Relaxed structures: Si3C2Ge

In Si3C2Ge, every Si atom was replaced by Sn or Pb. Each began in the structure of Si3C2Ge, and the atoms and the lattice relaxed within its symmetry.

Si3C2Ge (P3m1), unstable to distortion according to a learned potential, relaxed in r2SCAN+rVV10 (VASP):
{"group": "P3m1", "cell": {"a": 3.017, "c": 20.786}, "sites": [["C", "1a", 0, 0, 0.5492], ["C", "1b", "1/3", "2/3", 0.1571], ["C", "1b", "1/3", "2/3", 0.6706], ["C", "1c", "2/3", "1/3", 0.7917], ["Ge", "1a", 0, 0, 0.0058], ["Ge", "1c", "2/3", "1/3", 0.3983], ["Si", "1a", 0, 0, 0.1273], ["Si", "1a", 0, 0, 0.6395], ["Si", "1b", "1/3", "2/3", 0.2489], ["Si", "1b", "1/3", "2/3", 0.7609], ["Si", "1c", "2/3", "1/3", 0.5179], ["Si", "1c", "2/3", "1/3", 0.8827]]}

Si3C2Ge (P3m1), unstable to distortion according to a learned potential, relaxed in LDA (SIESTA):
{"group": "P3m1", "cell": {"a": 3.01, "c": 20.439}, "sites": [["C", "1a", 0, 0, 0.5439], ["C", "1b", "1/3", "2/3", 0.1648], ["C", "1b", "1/3", "2/3", 0.6673], ["C", "1c", "2/3", "1/3", 0.7906], ["Ge", "1a", 0, 0, 0.0104], ["Ge", "1c", "2/3", "1/3", 0.3906], ["Si", "1a", 0, 0, 0.1341], ["Si", "1a", 0, 0, 0.6358], ["Si", "1b", "1/3", "2/3", 0.258], ["Si", "1b", "1/3", "2/3", 0.7592], ["Si", "1c", "2/3", "1/3", 0.5121], ["Si", "1c", "2/3", "1/3", 0.8832]]}

Sn3C2Ge (P3m1), relaxed in LDA (SIESTA):
{"group": "P3m1", "cell": {"a": 3.766, "c": 19.12}, "sites": [["C", "1a", 0, 0, 0.5176], ["C", "1b", "1/3", "2/3", 0.1665], ["C", "1b", "1/3", "2/3", 0.6667], ["C", "1c", "2/3", "1/3", 0.8157], ["Ge", "1a", 0, 0, 0.9956], ["Ge", "1c", "2/3", "1/3", 0.3466], ["Sn", "1a", 0, 0, 0.1325], ["Sn", "1a", 0, 0, 0.6326], ["Sn", "1b", "1/3", "2/3", 0.2813], ["Sn", "1b", "1/3", "2/3", 0.7813], ["Sn", "1c", "2/3", "1/3", 0.4836], ["Sn", "1c", "2/3", "1/3", 0.9301]]}

Pb3C2Ge (P3m1), unstable to distortion according to a learned potential, relaxed in rev-vdW-DF2 (VASP) (doubtful):
{"group": "P3m1", "cell": {"a": 3.953, "c": 20.569}, "sites": [["C", "1a", 0, 0, 0.5191], ["C", "1b", "1/3", "2/3", 0.1676], ["C", "1b", "1/3", "2/3", 0.6668], ["C", "1c", "2/3", "1/3", 0.815], ["Ge", "1a", 0, 0, 0.9955], ["Ge", "1c", "2/3", "1/3", 0.3487], ["Pb", "1a", 0, 0, 0.133], ["Pb", "1a", 0, 0, 0.6329], ["Pb", "1b", "1/3", "2/3", 0.2795], ["Pb", "1b", "1/3", "2/3", 0.7796], ["Pb", "1c", "2/3", "1/3", 0.486], ["Pb", "1c", "2/3", "1/3", 0.9262]]}

Pb3C2Ge (P3m1), unstable to distortion according to a learned potential, relaxed in LDA (SIESTA):
{"group": "P3m1", "cell": {"a": 3.921, "c": 20.256}, "sites": [["C", "1a", 0, 0, 0.5182], ["C", "1b", "1/3", "2/3", 0.1673], ["C", "1b", "1/3", "2/3", 0.6667], ["C", "1c", "2/3", "1/3", 0.8156], ["Ge", "1a", 0, 0, 0.9959], ["Ge", "1c", "2/3", "1/3", 0.3481], ["Pb", "1a", 0, 0, 0.1326], ["Pb", "1a", 0, 0, 0.6326], ["Pb", "1b", "1/3", "2/3", 0.2801], ["Pb", "1b", "1/3", "2/3", 0.7803], ["Pb", "1c", "2/3", "1/3", 0.4847], ["Pb", "1c", "2/3", "1/3", 0.9278]]}
